Relaxed structures: BaPdNiZn

In BaPdNiZn, one Ba atom in 8 was replaced by Ca or La. All runs used one cell of 32 atoms, in which the atoms and the lattice relaxed.

BaPdNiZn (R3m), relaxed in N12 (VASP):
{"group": "R3m", "cell": {"a": 4.333, "c": 16.064}, "sites": [["Ba", "3a", 0, 0, 0.0004], ["Ni", "3a", 0, 0, 0.813], ["Pd", "3a", 0, 0, 0.1935], ["Zn", "3a", 0, 0, 0.4964]]}

BaPdNiZn (R3m), relaxed in HSE06 (our DFT code):
{"group": "R3m", "cell": {"a": 4.379, "c": 16.252}, "sites": [["Ba", "3a", 0, 0, 0.9998], ["Ni", "3a", 0, 0, 0.8145], ["Pd", "3a", 0, 0, 0.192], ["Zn", "3a", 0, 0, 0.497]]}

Ca substituting for Ba in BaPdNiZn (R3m), 1 in 8, relaxed in r2SCAN (our DFT code):
{"group": "R3m", "cell": {"a": 8.662, "c": 32.401}, "sites": [["Ba", "3a", 0, 0, 0.5002], ["Ba", "9b", 0.001, 0.5005, 0.9999], ["Ba", "9b", 0.0014, 0.5007, 0.4999], ["Ca", "3a", 0, 0, 0.0013], ["Ni", "3a", 0, 0, 0.0885], ["Ni", "3a", 0, 0, 0.5919], ["Ni", "9b", 0.0001, 0.5, 0.5931], ["Ni", "9b", 0.1674, 0.3349, 0.425], ["Pd", "3a", 0, 0, 0.4054], ["Pd", "3a", 0, 0, 0.9113], ["Pd", "9b", 0.0002, 0.5001, 0.9045], ["Pd", "9b", 0.1676, 0.3351, 0.7361], ["Zn", "3a", 0, 0, 0.2513], ["Zn", "3a", 0, 0, 0.7511], ["Zn", "9b", 0.0004, 0.5002, 0.2532], ["Zn", "9b", 0.0012, 0.5006, 0.7503]]}

Ca substituting for Ba in BaPdNiZn (R3m), 1 in 8, relaxed in PBEsol (our DFT code):
{"group": "R3m", "cell": {"a": 8.604, "c": 31.795}, "sites": [["Ba", "3a", 0, 0, 0.4996], ["Ba", "9b", 0.1672, 0.3345, 0.3333], ["Ba", "9b", 0.1674, 0.3349, 0.8333], ["Ca", "3a", 0, 0, 0.9989], ["Ni", "3a", 0, 0, 0.4076], ["Ni", "3a", 0, 0, 0.9107], ["Ni", "9b", 0, 0.5, 0.4066], ["Ni", "9b", 0.0014, 0.5007, 0.9081], ["Pd", "3a", 0, 0, 0.0901], ["Pd", "3a", 0, 0, 0.5951], ["Pd", "9b", 0.0018, 0.5009, 0.5976], ["Pd", "9b", 0.1667, 0.3334, 0.4293], ["Zn", "3a", 0, 0, 0.249], ["Zn", "3a", 0, 0, 0.7487], ["Zn", "9b", 0.1669, 0.3337, 0.08], ["Zn", "9b", 0.1672, 0.3343, 0.583]]}

Ca substituting for Ba in BaPdNiZn (R3m), 1 in 8, relaxed in N12 (VASP):
{"group": "R3m", "cell": {"a": 8.641, "c": 31.753}, "sites": [["Ba", "3a", 0, 0, 0.5001], ["Ba", "9b", 0.1674, 0.3347, 0.3336], ["Ba", "9b", 0.1675, 0.3349, 0.8338], ["Ca", "3a", 0, 0, 0.9999], ["Ni", "3a", 0, 0, 0.4059], ["Ni", "3a", 0, 0, 0.9091], ["Ni", "9b", 0.0015, 0.5007, 0.9065], ["Ni", "9b", 0.1667, 0.3334, 0.7382], ["Pd", "3a", 0, 0, 0.0925], ["Pd", "3a", 0, 0, 0.5968], ["Pd", "9b", 0.0003, 0.5001, 0.0972], ["Pd", "9b", 0.0022, 0.5011, 0.5991], ["Zn", "3a", 0, 0, 0.249], ["Zn", "3a", 0, 0, 0.7484], ["Zn", "9b", 0.0001, 0.5, 0.7462], ["Zn", "9b", 0.1671, 0.3342, 0.5826]]}

Ca substituting for Ba in BaPdNiZn (R3m), 1 in 8, relaxed in HSE06 (our DFT code):
{"group": "R3m", "cell": {"a": 8.731, "c": 32.157}, "sites": [["Ba", "3a", 0, 0, 0.4997], ["Ba", "9b", 0.1672, 0.3343, 0.3334], ["Ba", "9b", 0.1673, 0.3347, 0.8334], ["Ca", "3a", 0, 0, 0.9991], ["Ni", "3a", 0, 0, 0.4067], ["Ni", "3a", 0, 0, 0.9102], ["Ni", "9b", 0.0015, 0.5008, 0.9073], ["Ni", "9b", 0.1667, 0.3333, 0.7391], ["Pd", "3a", 0, 0, 0.0909], ["Pd", "3a", 0, 0, 0.5958], ["Pd", "9b", 0, 0.5, 0.0965], ["Pd", "9b", 0.002, 0.501, 0.5983], ["Zn", "3a", 0, 0, 0.2489], ["Zn", "3a", 0, 0, 0.7487], ["Zn", "9b", 0.1667, 0.3334, 0.08], ["Zn", "9b", 0.1672, 0.3344, 0.5831]]}

La substituting for Ba in BaPdNiZn (R3m), 1 in 8, relaxed in r2SCAN (our DFT code):
{"group": "R3m", "cell": {"a": 8.682, "c": 32.171}, "sites": [["Ba", "3a", 0, 0, 0.5004], ["Ba", "9b", 0.0005, 0.5003, 0.0001], ["Ba", "9b", 0.0013, 0.5007, 0.5002], ["La", "3a", 0, 0, 0.0001], ["Ni", "3a", 0, 0, 0.083], ["Ni", "3a", 0, 0, 0.5916], ["Ni", "9b", 0.0017, 0.5008, 0.5955], ["Ni", "9b", 0.1672, 0.3344, 0.4257], ["Pd", "3a", 0, 0, 0.4057], ["Pd", "3a", 0, 0, 0.9084], ["Pd", "9b", 0.001, 0.5005, 0.402], ["Pd", "9b", 0.0011, 0.5005, 0.9045], ["Zn", "3a", 0, 0, 0.252], ["Zn", "3a", 0, 0, 0.7525], ["Zn", "9b", 0.0004, 0.5002, 0.2536], ["Zn", "9b", 0.0004, 0.5002, 0.7495]]}

La substituting for Ba in BaPdNiZn (R3m), 1 in 8, relaxed in PBEsol (our DFT code):
{"group": "R3m", "cell": {"a": 8.617, "c": 31.572}, "sites": [["Ba", "3a", 0, 0, 0.5004], ["Ba", "9b", 0.001, 0.5005, 0.0001], ["Ba", "9b", 0.0013, 0.5007, 0.5002], ["La", "3a", 0, 0, 0.0007], ["Ni", "3a", 0, 0, 0.0852], ["Ni", "3a", 0, 0, 0.5921], ["Ni", "9b", 0.0012, 0.5006, 0.5958], ["Ni", "9b", 0.1673, 0.3346, 0.4258], ["Pd", "3a", 0, 0, 0.4051], ["Pd", "3a", 0, 0, 0.9083], ["Pd", "9b", 0.0005, 0.5003, 0.4012], ["Pd", "9b", 0.0009, 0.5005, 0.9039], ["Zn", "3a", 0, 0, 0.2519], ["Zn", "3a", 0, 0, 0.752], ["Zn", "9b", 0.0006, 0.5003, 0.7497], ["Zn", "9b", 0.0006, 0.5003, 0.2537]]}

La substituting for Ba in BaPdNiZn (R3m), 1 in 8, relaxed in N12 (VASP):
{"group": "R3m", "cell": {"a": 8.653, "c": 31.612}, "sites": [["Ba", "3a", 0, 0, 0.4997], ["Ba", "9b", 0.0006, 0.5003, 0.4998], ["Ba", "9b", 0.001, 0.5005, 0.9996], ["La", "3a", 0, 0, 0.0001], ["Ni", "3a", 0, 0, 0.088], ["Ni", "3a", 0, 0, 0.5939], ["Ni", "9b", 0.0019, 0.501, 0.5973], ["Ni", "9b", 0.1671, 0.3342, 0.4272], ["Pd", "3a", 0, 0, 0.4029], ["Pd", "3a", 0, 0, 0.9064], ["Pd", "9b", 0.0001, 0.5001, 0.4001], ["Pd", "9b", 0.0008, 0.5004, 0.9027], ["Zn", "3a", 0, 0, 0.2525], ["Zn", "3a", 0, 0, 0.7518], ["Zn", "9b", 0.0003, 0.5001, 0.2539], ["Zn", "9b", 0.0007, 0.5003, 0.7499]]}

La substituting for Ba in BaPdNiZn (R3m), 1 in 8, relaxed in HSE06 (our DFT code):
{"group": "R3m", "cell": {"a": 8.748, "c": 31.905}, "sites": [["Ba", "3a", 0, 0, 0.5003], ["Ba", "9b", 0.0008, 0.5004, 0], ["Ba", "9b", 0.0013, 0.5007, 0.5001], ["La", "3a", 0, 0, 0.0002], ["Ni", "3a", 0, 0, 0.0851], ["Ni", "3a", 0, 0, 0.5929], ["Ni", "9b", 0.0019, 0.5009, 0.597], ["Ni", "9b", 0.1673, 0.3345, 0.4268], ["Pd", "3a", 0, 0, 0.4044], ["Pd", "3a", 0, 0, 0.9073], ["Pd", "9b", 0.0005, 0.5002, 0.4004], ["Pd", "9b", 0.001, 0.5005, 0.9034], ["Zn", "3a", 0, 0, 0.252], ["Zn", "3a", 0, 0, 0.7521], ["Zn", "9b", 0.0001, 0.5, 0.2537], ["Zn", "9b", 0.0007, 0.5004, 0.7495]]}
